GaNbO4 (I-4m2)

This crystal was built from ScNbO4 (I-4m2; itself made from TiO2 by substitution) by replacing Sc by Ga.

The geometry is from PBEsol (our DFT code, 420 eV cutoff) under symmetry constraints. Single-point runs followed with the hybrid PBEsol0 (our DFT code) and r2SCAN+rVV10 (VASP). Values from the machine-learned potential MACE-MPA-0 follow a separate relaxation.

Computing times, on virtual CPUs of a shared Intel Xeon (Granite Rapids) server
Method | k-points | One run
PBEsol (our DFT code) | 8×8×8 | 26 s on 1 CPU
r2SCAN+rVV10 (VASP) | 8×8×8 | not given
PBEsol0 (our DFT code) | 4×4×4 | 96 s on 1 CPU
MACE-MPA-0 | n/a | under 1 s on 1 CPU
One run is the wall time to compute the 6-atom cell from scratch, at fixed geometry with those k-points, plus any analysis of its bands, orbitals and charges, which differs between methods.

The crystal is tetragonal (I-4m2). Its primitive cell in extended XYZ format, in Å:
6
Lattice="-1.9059 1.9059 5.0201 1.9059 -1.9059 5.0201 1.9059 1.9059 -5.0201" pbc="T T T"
O 0 1.906 4.517
O 0 0 2.074
O 0 1.906 0.503
O 0 0 7.966
Ga 0 0 0
Nb 0 1.906 2.51

Nb has 6 O at 1.96 to 2.01 Å; Ga has 6 O at 1.97 to 2.07 Å.

Property | Method and value
Band gap (eV) | PBEsol gives 1.83, PBEsol0 gives 3.88, r2SCAN+rVV10 gives 2.23
Formation energy (eV/atom) | PBEsol gives −2.327, MACE-MPA-0 gives −2.376
Volume per atom (Å³) | PBEsol gives 12.16, MACE-MPA-0 gives 12.71
Bulk modulus (GPa) | PBEsol gives 180, MACE-MPA-0 gives 165
Harmonic-mean hole mass (m_e) | PBEsol gives 1.21, r2SCAN+rVV10 gives 1.24
Shear modulus (GPa) | PBEsol gives 48, MACE-MPA-0 gives 47
Debye temperature from elasticity (K) | PBEsol gives 446, MACE-MPA-0 gives 442
Highest TO phonon at Γ (cm⁻¹) | PBEsol gives 665, MACE-MPA-0 gives 621

In PBEsol the gap is indirect; the valence edge is mainly O p; the conduction edge is mainly Nb d.

At 0 K, PBEsol finds no imaginary vibration at the zone centre.